Relaxed structures: Ti3VPdSi3

One point defect at a time was put into Ti3VPdSi3: Pd vacancy; V-on-Pd antisite. The perfect cell has 32 atoms. Its lattice was held, and the atoms relaxed.

Ti3VPdSi3 (Pm), relaxed in r2SCAN:
{"group": "Pm", "cell": {"a": 5.137, "b": 4.288, "c": 5.38, "beta": 99.92}, "sites": [["Pd", "1a", 0.489, 0, 0.5764], ["Si", "1a", 0.556, 0, 0.043], ["Si", "1a", 0.9664, 0, 0.6156], ["Si", "1b", 0.2894, 0.5, 0.9504], ["Ti", "1a", 0.0734, 0, 0.1631], ["Ti", "1b", 0.6743, 0.5, 0.3319], ["Ti", "1b", 0.7831, 0.5, 0.8513], ["V", "1b", 0.1685, 0.5, 0.4683]]}

Ti3VPdSi3 (Pm), relaxed in PBEsol:
{"group": "Pm", "cell": {"a": 5.099, "b": 4.305, "c": 5.29, "beta": 100.1}, "sites": [["Pd", "1a", 0.4894, 0, 0.5696], ["Si", "1a", 0.5526, 0, 0.0454], ["Si", "1a", 0.9733, 0, 0.6219], ["Si", "1b", 0.285, 0.5, 0.9532], ["Ti", "1a", 0.0688, 0, 0.1604], ["Ti", "1b", 0.6798, 0.5, 0.3333], ["Ti", "1b", 0.7786, 0.5, 0.8518], ["V", "1b", 0.1726, 0.5, 0.4643]]}

Ti3VPdSi3 (Pm), relaxed in r2SCAN+SOC:
{"group": "Pm", "cell": {"a": 5.136, "b": 4.288, "c": 5.382, "beta": 99.95}, "sites": [["Pd", "1a", 0.4892, 0, 0.5761], ["Si", "1a", 0.5559, 0, 0.043], ["Si", "1a", 0.9665, 0, 0.6155], ["Si", "1b", 0.2892, 0.5, 0.9506], ["Ti", "1a", 0.0733, 0, 0.1632], ["Ti", "1b", 0.6746, 0.5, 0.3317], ["Ti", "1b", 0.7827, 0.5, 0.851], ["V", "1b", 0.1686, 0.5, 0.4688]]}

A neutral Pd vacancy in Ti3VPdSi3 (Pm), 32-atom cell, relaxed in r2SCAN:
31
Lattice="-4.5975 4.2883 -4.9677 4.5975 4.2883 4.9677 5.6469 0 -5.742" pbc="T T T"
Si 0.999 4.288 -8.572
Ti 2.496 2.389 -7.226
Ti 2.496 6.187 -7.226
Ti 0.317 4.288 -6.035
Si -2.3 4.288 -5.619
Si 2.813 4.288 -5.544
Si 4.182 1.986 -5.18
Si 4.182 6.591 -5.18
Ti 1.529 2.065 -4.677
Ti 1.529 6.511 -4.677
Si 5.63 4.288 -3.745
Si 0.653 4.288 -3.278
Pd 3.012 4.288 -3.2
V -0.723 2.311 -2.874
V -0.723 6.265 -2.874
V 4.531 2.147 -2.666
V 4.531 6.429 -2.666
Ti 1.614 2.212 -1.915
Ti 1.614 6.364 -1.915
Ti 4.888 4.288 -1.189
Si 7.463 4.288 -0.98
Ti -0.388 4.288 -0.894
Si 3.583 2.175 -0.317
Si 3.583 6.401 -0.317
Si 2.179 4.288 -0.239
Ti 1.116 2.001 0.81
Ti 1.116 6.576 0.81
Si 5.085 4.288 1.69
Pd 7.543 4.288 1.813
Pd 2.38 4.288 2.207
Ti 4.336 4.288 4.14

A neutral Pd vacancy in Ti3VPdSi3 (Pm), 32-atom cell, relaxed in PBEsol:
31
Lattice="-4.5553 4.3047 -4.8756 4.5553 4.3047 4.8756 5.6123 0 -5.6515" pbc="T T T"
Si 0.972 4.305 -8.49
Ti 2.45 2.395 -7.109
Ti 2.45 6.215 -7.109
Ti 0.328 4.305 -5.97
Si -2.243 4.305 -5.454
Si 2.822 4.305 -5.439
Si 4.181 2.051 -5.179
Si 4.181 6.559 -5.179
Ti 1.548 2.088 -4.595
Ti 1.548 6.522 -4.595
Si 5.547 4.305 -3.715
Si 0.602 4.305 -3.231
Pd 2.957 4.305 -3.078
V 4.497 2.15 -2.651
V -0.723 2.302 -2.696
V -0.723 6.307 -2.696
V 4.497 6.46 -2.651
Ti 1.61 2.172 -1.881
Ti 1.61 6.437 -1.881
Ti 4.87 4.305 -1.187
Si 7.423 4.305 -0.951
Ti -0.362 4.305 -0.848
Si 3.584 2.183 -0.257
Si 2.206 4.305 -0.328
Si 3.584 6.427 -0.257
Ti 1.107 2.056 0.778
Ti 1.107 6.553 0.778
Si 4.992 4.305 1.598
Pd 7.475 4.305 1.745
Pd 2.344 4.305 2.159
Ti 4.324 4.305 4.056

A neutral Pd vacancy in Ti3VPdSi3 (Pm), 32-atom cell, relaxed in r2SCAN+SOC:
31
Lattice="-4.5953 4.2882 -4.9675 4.5953 4.2882 4.9675 5.647 0 -5.7444" pbc="T T T"
Si 0.998 4.288 -8.575
Ti 2.498 2.39 -7.228
Ti 2.498 6.186 -7.228
Ti 0.318 4.288 -6.037
Si -2.299 4.288 -5.622
Si 2.814 4.288 -5.545
Si 4.182 1.983 -5.18
Si 4.182 6.593 -5.18
Ti 1.53 2.066 -4.679
Ti 1.53 6.51 -4.679
Si 5.629 4.288 -3.746
Si 0.654 4.288 -3.278
Pd 3.012 4.288 -3.199
V -0.722 2.309 -2.873
V -0.722 6.267 -2.873
V 4.531 2.148 -2.666
V 4.531 6.428 -2.666
Ti 1.614 2.213 -1.916
Ti 1.614 6.363 -1.916
Ti 4.886 4.288 -1.189
Si 7.46 4.288 -0.982
Ti -0.388 4.288 -0.894
Si 3.582 2.173 -0.317
Si 3.582 6.403 -0.317
Si 2.18 4.288 -0.241
Ti 1.115 2.001 0.808
Ti 1.115 6.575 0.808
Si 5.085 4.288 1.69
Pd 7.543 4.288 1.81
Pd 2.379 4.288 2.206
Ti 4.333 4.288 4.139

A neutral V-on-Pd antisite in Ti3VPdSi3 (Pm), 32-atom cell, relaxed in r2SCAN:
32
Lattice="-4.5975 4.2883 -4.9677 4.5975 4.2883 4.9677 5.6469 0 -5.742" pbc="T T T"
Si 1.117 4.288 -8.526
Ti 2.481 2.382 -7.218
Ti 2.481 6.195 -7.218
Ti 0.304 4.288 -6.035
Si -2.362 4.288 -5.859
Si 2.812 4.288 -5.569
Si 4.134 1.981 -5.117
Si 4.134 6.596 -5.117
Ti 1.513 2.067 -4.665
Ti 1.513 6.51 -4.665
Si 5.604 4.288 -3.69
V -1.964 4.288 -3.46
Si 0.602 4.288 -3.304
Pd 3.016 4.288 -3.253
V -0.706 2.252 -2.73
V -0.706 6.325 -2.73
V 4.494 2.133 -2.597
V 4.494 6.444 -2.597
Ti 1.745 2.318 -1.941
Ti 1.745 6.259 -1.941
Ti 4.798 4.288 -1.134
Si 7.408 4.288 -0.964
Ti -0.426 4.288 -0.911
Si 3.551 2.1 -0.182
Si 2.15 4.288 -0.196
Si 3.551 6.477 -0.182
Ti 1.072 2.032 0.754
Ti 1.072 6.545 0.754
Si 5.158 4.288 1.749
Pd 7.619 4.288 1.726
Pd 2.352 4.288 2.239
Ti 4.302 4.288 4.189

A neutral V-on-Pd antisite in Ti3VPdSi3 (Pm), 32-atom cell, relaxed in PBEsol:
32
Lattice="-4.5553 4.3047 -4.8756 4.5553 4.3047 4.8756 5.6123 0 -5.6515" pbc="T T T"
Si 1.106 4.305 -8.424
Ti 2.43 2.369 -7.109
Ti 2.43 6.24 -7.109
Ti 0.306 4.305 -5.944
Si -2.317 4.305 -5.718
Si 2.818 4.305 -5.493
Si 4.129 2.035 -5.109
Si 4.129 6.574 -5.109
Ti 1.531 2.089 -4.585
Ti 1.531 6.521 -4.585
Si 5.53 4.305 -3.682
V -1.939 4.305 -3.333
Si 0.583 4.305 -3.25
Pd 2.968 4.305 -3.155
V 4.451 2.132 -2.589
V 4.451 6.478 -2.589
V -0.704 2.256 -2.542
V -0.704 6.354 -2.542
Ti 1.743 2.281 -1.911
Ti 1.743 6.328 -1.911
Ti 4.779 4.305 -1.161
Si 7.357 4.305 -0.957
Ti -0.394 4.305 -0.858
Si 2.178 4.305 -0.258
Si 3.554 2.122 -0.121
Si 3.554 6.487 -0.121
Ti 1.073 2.066 0.724
Ti 1.073 6.543 0.724
Si 5.039 4.305 1.639
Pd 7.535 4.305 1.676
Pd 2.326 4.305 2.186
Ti 4.284 4.305 4.1

A neutral V-on-Pd antisite in Ti3VPdSi3 (Pm), 32-atom cell, relaxed in r2SCAN+SOC:
32
Lattice="-4.5953 4.2882 -4.9675 4.5953 4.2882 4.9675 5.647 0 -5.7444" pbc="T T T"
Si 1.118 4.288 -8.527
Ti 2.483 2.384 -7.219
Ti 2.483 6.193 -7.219
Ti 0.306 4.288 -6.034
Si -2.359 4.288 -5.86
Si 2.814 4.288 -5.569
Si 4.135 1.979 -5.117
Si 4.135 6.598 -5.117
Ti 1.514 2.066 -4.666
Ti 1.514 6.51 -4.666
Si 5.604 4.288 -3.693
V -1.965 4.288 -3.462
Si 0.603 4.288 -3.304
Pd 3.015 4.288 -3.252
V -0.705 2.252 -2.736
V -0.705 6.324 -2.736
V 4.492 2.133 -2.597
V 4.492 6.444 -2.597
Ti 1.743 2.317 -1.942
Ti 1.743 6.259 -1.942
Ti 4.797 4.288 -1.135
Si 7.407 4.288 -0.966
Ti -0.426 4.288 -0.912
Si 3.55 2.1 -0.186
Si 2.151 4.288 -0.196
Si 3.55 6.476 -0.186
Ti 1.072 2.032 0.755
Ti 1.072 6.545 0.755
Si 5.156 4.288 1.749
Pd 7.618 4.288 1.724
Pd 2.352 4.288 2.24
Ti 4.301 4.288 4.19
